Crystal record: SnZr2STe4Se (Cm)

This crystal was built from SnPt2SSe5 (Cm; itself made from PtSe2 by substitution) by replacing 80% of the Se by Te in an ordered pattern, then replacing Pt by Zr.

Method
Structure relaxed by PBEsol in our DFT code. Relaxed separately: r2SCAN (our DFT code).

Computing times, on virtual CPUs of a shared AMD EPYC server
Method | k-points | One run
PBEsol (our DFT code) | 7×5×7 | 1.7 min on 1 CPU
r2SCAN (our DFT code) | 7×5×7 | 2 min on 1 CPU
HSE06 (VASP) | 4×3×4 | not given
HSEsol (VASP) | 4×3×4 | not given
One run is the wall time to compute the 9-atom cell from scratch, at fixed geometry with those k-points, plus any analysis of its bands, orbitals and charges, which differs between methods.

The cell's proportions changed by 24% as it relaxed. The formation energy's elemental references include the S8 molecule. The density of states is a broadened average over interpolated bands, and can be 20% or more from the value at the Fermi level itself.

Structure
The crystal is monoclinic, Cm (No. 8), with a = 20.801 Å, b = 3.766 Å, c = 6.434 Å, β = 90.0°. Its sites are S 2a (0.2247, 0, 0.770); Se 2a (0.4321, 0, 0.242); Te 2a (0.8862, 0, 0.713), 2a (0.7771, 0, 0.287), 2a (0.1166, 0, 0.270), 2a (0.5609, 0, 0.728); Sn 2a (0.9982, 0, 0.024); Zr 2a (0.3278, 0, 0.990), 2a (0.6763, 0, 0.975).

Properties
Property | PBEsol | r2SCAN
Formation energy (eV/atom) | −0.758 | −0.904
Volume per atom (Å³) | 28.00 | 31.55
Bulk modulus (GPa) | 26 | 18
Density of states within 0.4 eV of E_F (states/eV per atom) | 0.46 | 0.28
Shear modulus (GPa) | 12 | 12
Debye temperature from elasticity (K) | 154 | 153

It has no band gap in PBEsol, and the states at the Fermi level are mainly Te p and Zr d. The machine-learned potential MACE-MPA-0 has no result, as it relaxes the crystal to another structure.

Stability
At 0 K, PBEsol finds no imaginary vibration at the zone centre.